Orthorhombic CsCo2F5 from first principles

The starting structure is that of CsPd2F5 (Imma), with Pd replaced by Co.

VASP relaxed the atoms and the lattice in PBE+U, with PBE PAW potentials (F, Co, Cs_sv), a 520 eV cutoff, Gaussian smearing of 0.05 eV, U = 3.32 eV on Co d and 4×4×4 k-points along the computed cell's own vectors. r2SCAN was run once at that geometry, with no U, from the same starting spins. The spins are collinear and spin–orbit coupling is left out, so no moment has an orbital part. An atom's moment is the part within a sphere round it, so the atoms' moments needn't add up to the cell's. In a test, such moments on V to Ni lay typically 0.2 to 0.4 μB from measured ordered moments. In a test, a search of spin orders like the one below ended with antiparallel spins for three in four known antiferromagnets, and with parallel ones for seven in eight ferromagnets.

Computing times, on virtual CPUs of a shared Intel Xeon server
Method | k-points | Work | Runs | Total CPU time
PBE+U (VASP) | 4×4×4 | 1 cell of 16 atoms, relaxed | 7 | 23 h
r2SCAN (VASP) | 4×4×4 | 1 cell of 16 atoms, fixed geometry | 1 | 24 h
A total includes any relaxation, mostly from another method's geometry, and further runs for band edges, spin states, other properties or references, whose cells and meshes can differ.

The PBE+U formation energy is against the pure elements, each relaxed by the same method but with no U on Co. It includes the fitted corrections of Wang et al. (2021) that the Materials Project uses: −0.462 eV for each F and −1.638 eV for each Co. In a test on known compounds, such values lay typically 0.05 eV per atom from measured enthalpies, and over 0.18 in one case of ten. It doesn't show whether the crystal is stable against other compounds.

The crystal is orthorhombic (Imma). Its 16-atom cell in fractional coordinates:
a, b, c = 7.372, 7.372, 7.372 Å; α, β, γ = 125.72°, 117.94°, 87°
F 0.4467 0.1511 0.844
F 0.5533 0.3973 0.7044
F 0.1928 0.8489 0.7956
F 0.8072 0.6027 0.656
F 0.5533 0.8489 0.156
F 0.4467 0.6027 0.2956
F 0.8242 0.5742 0.25
F 0.1758 0.4258 0.75
F 0.1928 0.3973 0.344
F 0.8072 0.1511 0.2044
Co 0.5 0.5 0.5
Co 0.5 0 0
Co 0.5 0.5 0
Co 0 0.5 0.5
Cs 0.8704 0.1204 0.75
Cs 0.1296 0.8796 0.25

Spin moments in μB, in the same order of atoms:
PBE+U: 0.02 0.02 0.02 0.02 0.02 0.02 −0.05 −0.05 0.02 0.02 2.71 2.71 −2.79 −2.79 0.00 0.00
r2SCAN: 0.03 0.03 0.03 0.03 0.03 0.03 −0.06 −0.06 0.03 0.03 2.70 2.70 −2.75 −2.75 0.00 0.00

Property | Method and value
Net spin moment of the 16-atom cell | PBE+U gives 0.00 μB, r2SCAN gives 0.00 μB
Formation energy | PBE+U gives −2.459 eV/atom
Volume | PBE+U gives 17.09 Å³ per atom

In PBE+U the state given has antiparallel spins that cancel, and a gap at the computed k-points. Its spins started with sizes of 4 μB on Co. The crystal was first relaxed from a start with parallel spins, and two other patterns of signs were then tried at that geometry. The lower lay 17 meV per atom of Co below the first state, so it was relaxed in its turn and is the one given. The first had parallel spins, with a net moment of 12.00 μB for this cell. An order that wasn't tried may lie lower. The relaxation kept the symmetry of the atoms and their starting spins. Any distortions of under 0.02 Å were then averaged out.